Hexagonal PtCu6Ge from first principles

PtCu6Ge was built from PdCu6Ge (P-6m2) by replacing Pd by Pt.

How was it computed?
The geometry is from r2SCAN (VASP, 500 eV cutoff) under symmetry constraints. Single-point runs followed with the hybrid HSE06 (VASP). Values from the machine-learned potential SevenNet-l3i5 and MS1 (VASP) follow a separate relaxation.

Computing times, on virtual CPUs of a shared Intel Xeon server
Method | k-points | One run
r2SCAN (VASP) | 9×9×10 | not given
r2SCAN (GPAW) | 9×9×10 | 2.2 min on 8 CPUs
SCAN (VASP) | 9×9×10 | not given
MS1 (VASP) | 9×9×10 | not given
HSE06 (VASP) | 8×8×8 | not given
SevenNet-l3i5 | n/a | under 1 s on 1 CPU
One run is the wall time to compute the 8-atom cell from scratch, at fixed geometry with those k-points, plus any analysis of its bands, orbitals and charges, which differs between methods. HSE06 (VASP) takes its exact exchange from every second k-point along each axis.

HSE06 tends to make a metal's bands too wide and its moments too large, so a GGA is often nearer to measurement. MS1 is a meta-GGA “made simple”, with one fitted parameter. The density of states is a broadened average over interpolated bands, and can be 20% or more from the value at the Fermi level itself.

Where are the atoms?
The crystal is hexagonal, P-6m2 (No. 187), with a = 5.213 Å, c = 4.244 Å. Its sites are Cu 3j (0.1687, 0.3375, 0), 3k (0.0070, 0.5035, 1/2); Ge 1b (0, 0, 1/2); Pt 1e (2/3, 1/3, 0).

What is known of its stability?
At 0 K, SevenNet-l3i5 finds no imaginary vibration in a supercell of 64 atoms.

What does the calculation predict?
Formation energy (eV/atom): r2SCAN gives −0.075, SevenNet-l3i5 gives −0.059, MS1 gives −0.102
Volume per atom (Å³): r2SCAN gives 12.49, SevenNet-l3i5 gives 12.91, MS1 gives 12.19
Bulk modulus (GPa): SevenNet-l3i5 gives 153
Density of states at E_F (states/eV per atom): r2SCAN gives 0.29, HSE06 gives 0.22, MS1 gives 0.29

It has no band gap in r2SCAN. It has none in HSE06 either.